Relaxed structures from a DFT study of Ga on Ge's site in GeO2 (P3121)

They can include metastable forms and reference structures, such as a clean host or a free molecule. Learned potentials proposed many of the starting structures, and made any amorphous part.

A periodic cell (1 Ga, 23 Ge and 48 O atoms, charge +3, net moment 2 μB), relaxed in DD-RSH-CAM:
72
Lattice="-4.9875 -8.6387 0 -9.9751 0 0 0 0 -11.3487" pbc="T T T"
Ge -11.135 -2.074 -11.258
O -4.253 -4.436 -10.925
O -6.415 -0.285 -10.874
O -9.355 -4.789 -10.756
O -1.855 -0.577 -10.779
O -8.849 -7.414 -10.053
O -11.233 -3.068 -9.862
O -6.009 -2.589 -9.937
O -14.097 -8.605 -9.498
Ge -7.701 -8.543 -9.48
Ge -5.199 -4.108 -9.532
Ge -10.273 -4.403 -9.356
Ga -5.772 -0.609 -9.251
O -6.175 -5.421 -9.035
O -8.794 -0.989 -9.038
O -11.254 -5.705 -8.842
O -3.922 -1.052 -8.8
O -6.747 -8.006 -8.182
O -4.21 -3.749 -8.18
O -9.152 -4.019 -8.091
O -11.478 -8.402 -7.908
Ge -6.084 -6.498 -7.682
Ge -11.108 -6.79 -7.51
Ge -3.67 -2.284 -7.512
O -4.497 -6.758 -7.123
O -2.039 -2.391 -7.07
O -9.444 -6.844 -7.035
Ge -8.688 -3.309 -6.638
O -7.032 -2.929 -6.619
O -6.97 -5.905 -6.314
O -11.979 -6.148 -6.184
O -4.589 -1.694 -6.207
O -9.522 -1.937 -6.083
Ge -13.61 -6.312 -5.709
Ge -8.522 -6.306 -5.734
Ge -1.204 -1.904 -5.649
Ge -6.111 -1.993 -5.482
O -9.112 -4.602 -5.33
O -4.19 -4.797 -5.073
O -1.7 -0.36 -5.134
O -6.801 -0.51 -5.035
O -13.816 -7.388 -4.385
O -11.332 -3.089 -4.393
O -8.633 -7.255 -4.323
O -5.972 -2.939 -4.044
Ge -10.222 -4.276 -3.877
Ge -12.82 -8.638 -3.763
Ge -7.691 -8.604 -3.8
Ge -5.199 -4.423 -3.76
O -11.015 -5.734 -3.536
O -3.592 -1.391 -3.386
O -6.331 -5.577 -3.239
O -8.826 -1.276 -3.192
O -9.238 -3.877 -2.549
O -6.815 -8.196 -2.385
O -11.871 -8.119 -2.425
O -4.105 -4.054 -2.312
Ge -11.141 -6.624 -2.05
Ge -3.519 -2.34 -1.974
Ge -6.292 -6.653 -1.878
Ge -8.715 -2.375 -1.882
O -9.609 -6.897 -1.361
O -4.64 -6.664 -1.394
O -2.004 -2.699 -1.292
O -7.1 -2.64 -1.34
O -12.073 -5.648 -0.964
Ge -3.747 -5.294 -0.943
O -4.517 -1.744 -0.758
O -7.15 -6.049 -0.531
O -9.549 -1.838 -0.491
Ge -6.141 -1.801 -0.235
Ge -8.768 -6.272 -0.01

A periodic cell (1 Ga, 23 Ge and 48 O atoms, charge +2, net moment 1 μB), relaxed in DD-RSH-CAM:
72
Lattice="-4.9875 -8.6387 0 -9.9751 0 0 0 0 -11.3487" pbc="T T T"
Ge -6.266 -2.277 -11.29
O -9.265 -4.776 -10.905
O -4.288 -4.645 -10.867
O -1.867 -0.425 -10.849
O -7.486 -0.931 -10.185
O -14.012 -7.184 -10.081
O -8.715 -7.291 -9.955
O -11.093 -2.916 -9.979
O -6.281 -3.146 -9.857
Ge -7.736 -8.605 -9.455
Ge -10.168 -4.282 -9.543
Ge -5.138 -4.365 -9.404
O -8.224 -1.103 -9.157
O -3.728 -1.247 -8.874
O -6.176 -5.59 -8.83
O -11.13 -5.472 -8.796
Ga -13.3 -7.735 -8.61
O -8.992 -3.847 -8.331
O -6.616 -8.219 -8.177
O -4.13 -3.883 -8.114
O -11.7 -7.974 -7.963
Ge -6.093 -6.716 -7.564
Ge -8.396 -2.481 -7.589
Ge -3.539 -2.359 -7.578
Ge -10.914 -6.544 -7.46
O -4.344 -6.943 -7.164
O -1.905 -2.583 -7.122
O -6.814 -2.52 -7.056
O -9.301 -6.827 -6.999
O -9.435 -1.601 -6.567
O -11.88 -5.921 -6.156
O -4.359 -1.789 -6.177
O -6.805 -6.176 -6.12
Ge -10.992 -1.954 -5.802
Ge -13.47 -6.279 -5.658
Ge -8.44 -6.338 -5.587
Ge -5.969 -1.948 -5.636
O -1.666 -0.512 -5.151
O -4.252 -4.855 -5.124
O -9.065 -4.822 -5.101
O -6.596 -0.46 -5.086
O -13.672 -7.475 -4.467
O -11.016 -3.053 -4.494
O -6.217 -3.097 -4.397
O -8.635 -7.454 -4.316
Ge -10.163 -4.387 -3.846
Ge -5.27 -4.395 -3.802
Ge -2.657 -0.113 -3.788
Ge -7.657 -0.041 -3.796
O -8.657 -1.36 -3.351
O -6.308 -5.658 -3.296
O -11.204 -5.636 -3.29
O -3.735 -1.326 -3.22
O -6.68 -8.275 -2.45
O -11.811 -8.17 -2.39
O -9.328 -3.89 -2.433
O -4.424 -3.859 -2.398
Ge -8.779 -2.35 -1.962
Ge -11.157 -6.656 -1.896
Ge -6.173 -6.717 -1.94
Ge -3.803 -2.358 -1.851
O -4.53 -6.789 -1.462
O -9.569 -6.956 -1.325
O -7.223 -2.616 -1.26
O -2.243 -2.65 -1.224
O -9.672 -1.638 -0.694
O -7.043 -6.108 -0.588
O -12.043 -6.061 -0.538
O -4.784 -1.705 -0.533
Ge -3.719 -6.182 -0.085
Ge -8.649 -6.31 -0.029
Ge -1.25 -1.925 -0.035

A periodic cell (1 Ga, 23 Ge and 48 O atoms, charge +1), relaxed in DD-RSH-CAM:
72
Lattice="-4.9875 -8.6387 0 -9.9751 0 0 0 0 -11.3487" pbc="T T T"
Ge -6.425 -2.08 -11.142
O -9.266 -4.766 -10.892
O -4.323 -4.609 -10.902
O -1.886 -0.431 -10.827
O -7.309 -0.805 -10.16
O -13.98 -7.087 -10.043
O -11.166 -2.969 -9.996
O -8.706 -7.273 -9.938
O -6.37 -3.177 -9.851
Ge -10.158 -4.264 -9.52
Ge -7.735 -8.591 -9.431
Ge -5.182 -4.34 -9.438
O -8.31 -1.134 -9.189
O -6.166 -5.6 -8.833
O -11.091 -5.497 -8.794
O -3.744 -1.208 -8.832
Ga -13.171 -7.878 -8.743
O -9.016 -3.773 -8.317
O -6.593 -8.222 -8.174
O -4.145 -3.862 -8.159
O -11.671 -7.989 -7.868
Ge -8.356 -2.335 -7.744
Ge -6.009 -6.731 -7.58
Ge -3.546 -2.363 -7.575
Ge -10.898 -6.537 -7.432
O -4.281 -6.957 -7.192
O -1.907 -2.587 -7.139
O -6.816 -2.493 -7.081
O -9.276 -6.822 -6.99
O -9.418 -1.566 -6.617
O -4.359 -1.835 -6.152
O -6.748 -6.225 -6.127
O -11.853 -5.894 -6.132
Ge -10.946 -1.965 -5.842
Ge -13.457 -6.298 -5.691
Ge -5.988 -1.974 -5.653
Ge -8.381 -6.365 -5.591
O -8.985 -4.854 -5.07
O -4.239 -4.882 -5.114
O -1.679 -0.575 -5.128
O -6.561 -0.486 -5.042
O -13.646 -7.486 -4.484
O -10.958 -3.085 -4.549
O -6.244 -3.144 -4.432
O -8.608 -7.483 -4.325
Ge -10.113 -4.398 -3.859
Ge -5.276 -4.41 -3.809
Ge -2.672 -0.163 -3.77
Ge -7.652 -0.052 -3.787
O -6.3 -5.691 -3.305
O -11.168 -5.64 -3.303
O -8.662 -1.357 -3.327
O -3.801 -1.306 -3.157
O -6.679 -8.3 -2.447
O -11.823 -8.152 -2.378
O -9.319 -3.888 -2.428
O -4.481 -3.841 -2.392
Ge -6.176 -6.74 -1.942
Ge -11.159 -6.641 -1.898
Ge -8.78 -2.347 -1.928
Ge -3.938 -2.33 -1.773
O -4.537 -6.804 -1.445
O -9.585 -6.955 -1.298
O -7.256 -2.576 -1.185
O -2.358 -2.632 -1.19
O -9.754 -1.652 -0.712
O -7.053 -6.127 -0.597
O -12.057 -6.008 -0.567
O -4.89 -1.658 -0.46
Ge -3.726 -6.14 -0.09
Ge -8.652 -6.298 -0.014
Ge -1.313 -1.946 -0.027

A periodic cell (1 Ga, 23 Ge and 48 O atoms, net moment 1 μB), relaxed in DD-RSH-CAM:
72
Lattice="-4.9875 -8.6387 0 -9.9751 0 0 0 0 -11.3487" pbc="T T T"
O -9.209 -4.793 -10.803
O -4.24 -4.692 -10.848
O -1.714 -0.479 -10.794
O -6.663 -0.41 -10.828
O -8.678 -7.365 -10.01
O -13.809 -7.251 -10.016
O -11.195 -3.067 -10.015
O -6.208 -2.995 -10.017
Ga -7.898 -0.059 -9.611
Ge -10.171 -4.322 -9.468
Ge -5.204 -4.274 -9.489
Ge -2.683 0 -9.461
O -11.177 -5.615 -8.913
O -6.206 -5.549 -8.921
O -3.692 -1.256 -8.883
O -8.832 -1.338 -8.849
O -11.687 -8.161 -8.105
O -6.706 -8.149 -8.128
O -9.243 -3.931 -8.078
O -4.227 -3.843 -8.135
Ge -6.091 -6.641 -7.605
Ge -3.627 -2.348 -7.558
Ge -11.049 -6.556 -7.508
Ge -8.644 -2.401 -7.549
O -9.469 -6.888 -6.991
O -4.488 -6.882 -7.036
O -7.021 -2.6 -7.017
O -2.032 -2.603 -6.983
O -12.006 -6.096 -6.188
O -6.965 -6.052 -6.237
O -9.49 -1.831 -6.161
O -4.537 -1.73 -6.237
Ge -8.554 -6.279 -5.65
Ge -3.661 -6.287 -5.659
Ge -6.141 -1.975 -5.684
Ge -11.108 -2.004 -5.645
O -9.216 -4.796 -5.113
O -4.233 -4.771 -5.121
O -6.766 -0.467 -5.148
O -1.718 -0.484 -5.113
O -13.715 -7.375 -4.339
O -8.662 -7.371 -4.336
O -11.207 -3.077 -4.306
O -6.209 -3.032 -4.333
Ge -10.177 -4.332 -3.758
Ge -5.208 -4.306 -3.779
Ge -7.713 -0.007 -3.785
Ge -2.685 -0.015 -3.773
O -6.222 -5.584 -3.254
O -11.174 -5.613 -3.22
O -8.706 -1.28 -3.215
O -3.685 -1.291 -3.23
O -11.719 -8.176 -2.459
O -4.22 -3.858 -2.452
O -6.703 -8.172 -2.443
O -9.184 -3.863 -2.438
Ge -11.123 -6.68 -1.871
Ge -6.113 -6.653 -1.91
Ge -8.581 -2.357 -1.88
Ge -3.602 -2.363 -1.887
O -4.497 -6.829 -1.389
O -9.511 -6.914 -1.334
O -6.97 -2.562 -1.349
O -1.988 -2.588 -1.349
O -7.009 -6.062 -0.568
O -12.006 -6.038 -0.55
O -9.473 -1.763 -0.529
O -4.469 -1.743 -0.549
Ge -8.609 -6.302 -0.009
Ge -3.654 -6.228 -0.007
Ge -11.089 -1.985 0
Ge -6.091 -1.913 -0.008

A periodic cell (1 Ga, 23 Ge and 48 O atoms, charge -1), relaxed in DD-RSH-CAM:
72
Lattice="-4.9875 -8.6387 0 -9.9751 0 0 0 0 -11.3487" pbc="T T T"
Ge -8.621 -6.289 -11.347
Ge -3.66 -6.268 -11.324
Ge -11.096 -2.004 -11.327
O -4.264 -4.721 -10.851
O -6.732 -0.403 -10.891
O -9.223 -4.794 -10.774
O -1.726 -0.491 -10.792
O -8.673 -7.367 -10.015
O -13.794 -7.276 -9.988
O -11.21 -3.098 -10.008
O -6.21 -2.992 -10.025
Ga -12.745 -8.637 -9.457
Ge -7.672 -8.637 -9.458
Ge -5.214 -4.274 -9.495
Ge -10.202 -4.362 -9.421
O -11.196 -5.644 -8.891
O -6.221 -5.539 -8.907
O -8.806 -1.359 -8.924
O -3.683 -1.27 -8.901
O -6.713 -8.144 -8.124
O -9.253 -3.914 -8.065
O -4.235 -3.842 -8.142
O -11.714 -8.235 -8.028
Ge -11.118 -6.739 -7.554
Ge -6.106 -6.633 -7.589
Ge -8.646 -2.369 -7.59
Ge -3.632 -2.348 -7.568
O -9.49 -6.894 -7.007
O -4.512 -6.875 -7.017
O -7.04 -2.618 -7.009
O -2.034 -2.585 -6.999
O -11.979 -6.054 -6.21
O -6.994 -6.053 -6.23
O -9.494 -1.794 -6.191
O -4.534 -1.747 -6.237
Ge -13.587 -6.284 -5.682
Ge -8.601 -6.284 -5.683
Ge -11.102 -1.994 -5.662
Ge -6.15 -1.97 -5.703
O -9.198 -4.79 -5.096
O -4.224 -4.779 -5.129
O -6.73 -0.47 -5.115
O -1.726 -0.484 -5.114
O -13.694 -7.365 -4.345
O -8.677 -7.363 -4.343
O -11.202 -3.069 -4.324
O -6.203 -3.034 -4.348
Ge -10.187 -4.335 -3.77
Ge -5.199 -4.304 -3.797
Ge -7.705 0 -3.784
Ge -2.697 0 -3.783
O -11.189 -5.607 -3.22
O -6.212 -5.573 -3.244
O -8.705 -1.274 -3.222
O -3.69 -1.276 -3.225
O -11.717 -8.17 -2.453
O -6.714 -8.155 -2.451
O -4.213 -3.848 -2.47
O -9.214 -3.859 -2.437
Ge -11.137 -6.669 -1.864
Ge -6.115 -6.645 -1.904
Ge -8.601 -2.355 -1.885
Ge -3.615 -2.354 -1.883
O -4.508 -6.847 -1.372
O -6.994 -2.587 -1.355
O -9.522 -6.893 -1.329
O -2.009 -2.586 -1.335
O -7.022 -6.054 -0.568
O -12.028 -6.023 -0.557
O -9.502 -1.764 -0.551
O -4.506 -1.742 -0.56
Ge -6.135 -1.899 -0.013

A periodic cell (1 Ga, 23 Ge and 48 O atoms, net moment 1 μB), relaxed in DD-RSH-CAM:
72
Lattice="-4.9875 -8.6387 0 -9.9751 0 0 0 0 -11.3487" pbc="T T T"
Ge -11.096 -1.989 -11.315
O -9.211 -4.786 -10.779
O -4.266 -4.712 -10.842
O -6.722 -0.486 -10.802
O -1.726 -0.479 -10.785
O -13.826 -7.293 -10.059
O -8.698 -7.382 -10.031
O -11.203 -3.09 -10.006
O -6.193 -3.023 -9.992
Ge -7.681 -8.634 -9.452
Ge -10.196 -4.359 -9.431
Ge -5.187 -4.318 -9.448
Ga -12.899 -8.575 -9.292
O -11.193 -5.644 -8.906
O -6.217 -5.563 -8.891
O -8.82 -1.393 -8.896
O -3.696 -1.276 -8.911
O -11.638 -8.228 -8.097
O -6.714 -8.156 -8.12
O -9.249 -3.939 -8.062
O -4.217 -3.851 -8.117
Ge -11.083 -6.721 -7.563
Ge -6.11 -6.653 -7.563
Ge -8.653 -2.41 -7.551
Ge -3.626 -2.34 -7.562
O -9.464 -6.896 -7.014
O -4.495 -6.886 -7.033
O -7.032 -2.612 -7.007
O -2.027 -2.573 -7.001
O -11.968 -6.079 -6.225
O -6.982 -6.058 -6.209
O -9.497 -1.794 -6.177
O -4.532 -1.735 -6.237
Ge -13.577 -6.289 -5.686
Ge -8.597 -6.278 -5.676
Ge -11.112 -1.98 -5.657
Ge -6.142 -1.968 -5.693
O -9.206 -4.779 -5.111
O -4.208 -4.783 -5.132
O -6.728 -0.466 -5.108
O -1.73 -0.465 -5.12
O -13.692 -7.364 -4.349
O -8.69 -7.349 -4.333
O -11.212 -3.054 -4.317
O -6.192 -3.032 -4.343
Ge -12.696 -8.636 -3.781
Ge -7.687 -8.622 -3.789
Ge -10.199 -4.329 -3.789
Ge -5.191 -4.31 -3.805
O -6.219 -5.562 -3.252
O -11.203 -5.603 -3.24
O -8.72 -1.27 -3.232
O -3.694 -1.261 -3.23
O -4.226 -3.84 -2.458
O -11.751 -8.168 -2.418
O -6.721 -8.153 -2.45
O -9.235 -3.863 -2.439
Ge -11.134 -6.655 -1.886
Ge -6.126 -6.638 -1.916
Ge -3.587 -2.35 -1.913
Ge -8.655 -2.349 -1.905
O -4.51 -6.825 -1.401
O -7.032 -2.55 -1.362
O -9.53 -6.898 -1.33
O -1.998 -2.576 -1.33
O -7.022 -6.044 -0.572
O -4.498 -1.737 -0.574
O -12.016 -6.042 -0.549
O -9.493 -1.745 -0.535
Ge -8.62 -6.287 -0.005
Ge -3.665 -6.241 -0.018
Ge -6.073 -2.079 -0.048

A periodic cell (1 Ga, 23 Ge and 48 O atoms, charge +1, net moment 2 μB), relaxed in DD-RSH-CAM:
72
Lattice="-4.9875 -8.6387 0 -9.9751 0 0 0 0 -11.3487" pbc="T T T"
Ge -1.146 -1.986 -11.335
O -9.264 -4.793 -10.827
O -4.298 -4.685 -10.841
O -6.694 -0.499 -10.765
O -1.758 -0.478 -10.816
O -13.868 -7.309 -10.142
O -8.676 -7.338 -9.991
O -11.183 -3.034 -9.968
O -6.233 -2.997 -9.983
Ge -7.668 -8.615 -9.455
Ge -10.218 -4.36 -9.473
Ga -12.771 -8.387 -9.351
Ge -5.211 -4.295 -9.44
O -11.187 -5.625 -8.864
O -6.23 -5.542 -8.875
O -3.701 -1.234 -8.893
O -8.827 -1.255 -8.748
O -6.631 -8.166 -8.159
O -9.152 -3.906 -8.18
O -4.227 -3.82 -8.125
O -11.655 -8.183 -8.022
Ge -6.08 -6.653 -7.569
Ge -3.62 -2.319 -7.566
Ge -11.051 -6.677 -7.497
Ge -8.616 -2.511 -7.403
O -4.446 -6.876 -7.074
O -9.427 -6.868 -7
O -6.98 -2.554 -6.989
O -2.015 -2.569 -7.017
O -6.944 -6.077 -6.2
O -11.95 -6.041 -6.177
O -9.522 -1.801 -6.163
O -4.496 -1.706 -6.22
Ge -13.574 -6.28 -5.686
Ge -8.555 -6.276 -5.648
Ge -1.18 -1.997 -5.634
Ge -6.087 -1.923 -5.638
O -9.179 -4.76 -5.126
O -4.234 -4.782 -5.147
O -1.728 -0.472 -5.104
O -6.715 -0.441 -5.064
O -13.715 -7.368 -4.364
O -8.682 -7.348 -4.317
O -11.238 -3.1 -4.326
O -6.192 -3.023 -4.332
Ge -12.724 -8.624 -3.755
Ge -7.692 -8.633 -3.773
Ge -10.195 -4.353 -3.794
Ge -5.212 -4.327 -3.811
O -11.163 -5.656 -3.256
O -6.268 -5.566 -3.279
O -8.75 -1.273 -3.234
O -3.696 -1.288 -3.241
O -4.242 -3.873 -2.46
O -11.824 -8.167 -2.359
O -6.729 -8.168 -2.433
O -9.253 -3.867 -2.439
Ge -11.144 -6.665 -1.869
Ge -6.16 -6.631 -1.936
Ge -8.677 -2.352 -1.907
Ge -3.591 -2.383 -1.929
O -4.53 -6.779 -1.447
O -7.046 -2.55 -1.377
O -9.557 -6.962 -1.293
O -2.004 -2.616 -1.334
O -7.043 -6.025 -0.59
O -4.497 -1.765 -0.584
O -12.032 -6.008 -0.547
O -9.494 -1.771 -0.508
Ge -3.699 -6.195 -0.068
Ge -6.073 -2.105 -0.075
Ge -8.63 -6.297 -0.009

A periodic cell (24 Ge and 48 O atoms), relaxed in DD-RSH-CAM:
72
Lattice="-4.9875 -8.6387 0 -9.9751 0 0 0 0 -11.3487" pbc="T T T"
O -9.252 -4.784 -10.825
O -4.255 -4.771 -10.8
O -6.735 -0.456 -10.8
O -1.77 -0.465 -10.82
O -13.699 -7.355 -10.027
O -8.69 -7.339 -9.994
O -11.192 -3.028 -9.999
O -6.228 -3.034 -10.013
Ge -12.696 -8.624 -9.463
Ge -7.697 -8.629 -9.462
Ge -10.191 -4.312 -9.466
Ge -5.22 -4.304 -9.458
O -11.192 -5.58 -8.896
O -6.219 -5.575 -8.895
O -8.711 -1.253 -8.899
O -3.718 -1.253 -8.897
O -9.187 -3.853 -8.15
O -11.722 -8.157 -8.127
O -6.696 -8.176 -8.142
O -4.239 -3.838 -8.128
Ge -11.103 -6.661 -7.565
Ge -6.112 -6.67 -7.575
Ge -8.611 -2.344 -7.576
Ge -3.631 -2.338 -7.569
O -9.496 -6.903 -7.016
O -4.5 -6.884 -7.036
O -7.002 -2.552 -7.019
O -2.025 -2.577 -7.023
O -11.989 -6.063 -6.217
O -6.997 -6.091 -6.221
O -9.501 -1.772 -6.22
O -4.511 -1.734 -6.222
Ge -13.6 -6.289 -5.682
Ge -8.606 -6.305 -5.673
Ge -11.11 -1.99 -5.677
Ge -6.117 -1.958 -5.67
O -9.202 -4.794 -5.124
O -4.238 -4.788 -5.128
O -6.718 -0.459 -5.101
O -1.728 -0.484 -5.116
O -13.703 -7.373 -4.353
O -11.207 -3.079 -4.351
O -8.699 -7.381 -4.338
O -6.206 -3.045 -4.343
Ge -10.191 -4.341 -3.794
Ge -5.213 -4.329 -3.792
Ge -7.718 -0.004 -3.779
Ge -2.708 -0.016 -3.784
O -11.172 -5.636 -3.25
O -6.227 -5.598 -3.246
O -8.721 -1.287 -3.245
O -3.709 -1.291 -3.232
O -11.77 -8.177 -2.415
O -6.727 -8.181 -2.446
O -9.237 -3.862 -2.447
O -4.245 -3.869 -2.447
Ge -11.126 -6.679 -1.886
Ge -6.136 -6.667 -1.904
Ge -8.635 -2.355 -1.901
Ge -3.638 -2.366 -1.893
O -4.527 -6.876 -1.356
O -9.528 -6.938 -1.321
O -7.028 -2.571 -1.347
O -2.036 -2.6 -1.333
O -7.03 -6.057 -0.569
O -12.012 -6.03 -0.563
O -4.531 -1.752 -0.56
O -9.519 -1.743 -0.56
Ge -8.631 -6.292 -0.006
Ge -3.641 -6.273 -0.011
Ge -6.139 -1.963 -0.006
Ge -1.149 -1.97 -0.003

A periodic cell (1 Ga, 23 Ge and 48 O atoms, net moment 1 μB), relaxed in HSE06:
72
Lattice="-4.9875 -8.6387 0 -9.9751 0 0 0 0 -11.3487" pbc="T T T"
Ge -11.079 -1.967 -11.345
O -4.245 -4.645 -10.88
O -6.665 -0.357 -10.851
O -9.212 -4.743 -10.836
O -1.718 -0.428 -10.83
O -8.719 -7.337 -9.974
O -13.852 -7.224 -9.984
O -11.242 -3.043 -9.982
O -6.248 -2.967 -9.978
Ga -7.927 -0.055 -9.612
Ge -10.195 -4.323 -9.468
Ge -5.224 -4.276 -9.487
Ge -2.702 0.001 -9.461
O -6.251 -5.576 -8.951
O -11.221 -5.646 -8.949
O -8.878 -1.365 -8.879
O -3.734 -1.284 -8.917
O -11.684 -8.218 -8.078
O -6.709 -8.202 -8.092
O -4.23 -3.895 -8.101
O -9.248 -3.978 -8.048
Ge -6.079 -6.662 -7.608
Ge -8.635 -2.417 -7.552
Ge -3.615 -2.367 -7.559
Ge -11.042 -6.589 -7.52
O -4.441 -6.909 -7.068
O -6.977 -2.62 -7.053
O -9.426 -6.914 -7.026
O -1.984 -2.623 -7.018
O -11.958 -6.072 -6.159
O -6.918 -6.033 -6.206
O -4.491 -1.709 -6.202
O -9.444 -1.808 -6.129
Ge -8.544 -6.264 -5.653
Ge -3.647 -6.268 -5.661
Ge -6.13 -1.959 -5.686
Ge -11.096 -1.984 -5.645
O -4.236 -4.722 -5.155
O -6.769 -0.417 -5.188
O -9.216 -4.748 -5.144
O -1.721 -0.433 -5.148
O -13.756 -7.346 -4.307
O -8.706 -7.343 -4.302
O -11.247 -3.05 -4.276
O -6.251 -3.001 -4.298
Ge -10.195 -4.331 -3.758
Ge -5.228 -4.303 -3.779
Ge -7.732 -0.004 -3.788
Ge -2.706 -0.014 -3.774
O -11.214 -5.64 -3.254
O -6.26 -5.609 -3.285
O -3.728 -1.316 -3.263
O -8.745 -1.305 -3.248
O -11.721 -8.227 -2.428
O -6.705 -8.222 -2.409
O -9.189 -3.91 -2.401
O -4.223 -3.906 -2.418
Ge -11.115 -6.697 -1.87
Ge -6.102 -6.672 -1.908
Ge -8.571 -2.372 -1.878
Ge -3.592 -2.378 -1.885
O -9.468 -6.937 -1.366
O -4.451 -6.851 -1.422
O -6.926 -2.582 -1.376
O -1.944 -2.608 -1.381
O -11.964 -6.015 -0.516
O -6.964 -6.04 -0.533
O -9.429 -1.737 -0.494
O -4.426 -1.719 -0.513
Ge -8.599 -6.284 -0.008
Ge -3.646 -6.214 -0.004
Ge -6.081 -1.894 -0.002

A periodic cell (1 Ga, 23 Ge and 48 O atoms, charge +2, atomic moments summing to 0.8 μB), relaxed in r2SCAN:
72
Lattice="-4.9875 -8.6387 0 -9.9751 0 0 0 0 -11.3487" pbc="T T T"
Ge -6.261 -2.224 -11.281
O -9.265 -4.679 -10.962
O -4.296 -4.548 -10.924
O -1.886 -0.331 -10.917
O -7.463 -0.832 -10.269
O -4.117 -7.124 -10.051
O -8.801 -7.248 -9.894
O -11.159 -2.848 -9.909
O -6.358 -3.114 -9.801
Ge -7.783 -8.616 -9.452
Ge -10.209 -4.274 -9.539
Ge -5.18 -4.384 -9.406
O -8.274 -1.119 -9.228
O -6.303 -5.63 -8.888
O -11.214 -5.542 -8.865
O -3.81 -1.321 -8.937
Ga -13.282 -7.73 -8.619
O -9.007 -3.949 -8.253
O -6.626 -8.314 -8.119
O -4.129 -4.001 -8.05
O -11.673 -8.081 -7.952
Ge -6.105 -6.737 -7.554
Ge -8.352 -2.502 -7.605
Ge -3.517 -2.413 -7.578
Ge -10.869 -6.593 -7.477
O -4.315 -6.956 -7.17
O -1.821 -2.64 -7.178
O -9.198 -6.88 -7.058
O -6.706 -2.565 -7.105
O -9.342 -1.541 -6.52
O -6.741 -6.107 -6.056
O -11.801 -5.892 -6.12
O -4.264 -1.746 -6.118
Ge -10.967 -1.918 -5.804
Ge -8.43 -6.293 -5.568
Ge -13.451 -6.239 -5.637
Ge -5.936 -1.907 -5.62
O -9.098 -4.715 -5.172
O -4.243 -4.742 -5.177
O -1.665 -0.403 -5.218
O -6.596 -0.356 -5.135
O -13.755 -7.421 -4.388
O -11.14 -2.99 -4.415
O -6.297 -3.038 -4.325
O -8.725 -7.403 -4.25
Ge -10.239 -4.391 -3.856
Ge -5.306 -4.395 -3.798
Ge -2.694 -0.115 -3.797
Ge -7.694 -0.049 -3.78
O -11.304 -5.706 -3.351
O -8.74 -1.42 -3.428
O -6.383 -5.706 -3.343
O -3.825 -1.37 -3.294
O -6.685 -8.369 -2.39
O -9.354 -3.997 -2.382
O -11.817 -8.278 -2.299
O -4.418 -3.953 -2.334
Ge -8.758 -2.407 -1.968
Ge -6.151 -6.754 -1.931
Ge -11.132 -6.699 -1.889
Ge -3.798 -2.381 -1.849
O -4.442 -6.843 -1.521
O -9.473 -7.001 -1.384
O -7.117 -2.683 -1.357
O -2.157 -2.692 -1.306
O -9.572 -1.607 -0.634
O -6.948 -6.059 -0.515
O -11.95 -6.033 -0.463
O -4.707 -1.635 -0.473
Ge -3.694 -6.143 -0.093
Ge -8.622 -6.272 -0.021
Ge -1.232 -1.885 -0.049
